Relaxed structures: Sr3In

In Sr3In, every In atom was replaced by Cd or Hg. Each began in the structure of Sr3In, and the atoms and the lattice relaxed within its symmetry.

Sr3In (Fm-3m), relaxed in PBE (GPAW):
{"group": "Fm-3m", "cell": {"a": 8.66}, "sites": [["In", "4a", 0, 0, 0], ["Sr", "4b", 0, 0, 0.5], ["Sr", "8c", 0.25, 0.25, 0.25]]}

Sr3Cd (Fm-3m), unstable to distortion according to a learned potential, relaxed in PBE (GPAW):
{"group": "Fm-3m", "cell": {"a": 8.745}, "sites": [["Cd", "4a", 0, 0, 0], ["Sr", "4b", 0, 0, 0.5], ["Sr", "8c", 0.25, 0.25, 0.25]]}

Sr3Hg (Fm-3m), unstable to distortion according to a learned potential, relaxed in PBE (GPAW) (doubtful):
{"group": "Fm-3m", "cell": {"a": 8.671}, "sites": [["Hg", "4a", 0, 0, 0], ["Sr", "4b", 0, 0, 0.5], ["Sr", "8c", 0.25, 0.25, 0.25]]}

Sr3Hg (Fm-3m), held on the lattice of Sr3In, relaxed in PBE (GPAW):
{"group": "Fm-3m", "cell": {"a": 8.66}, "sites": [["Hg", "4a", 0, 0, 0], ["Sr", "4b", 0, 0, 0.5], ["Sr", "8c", 0.25, 0.25, 0.25]]}
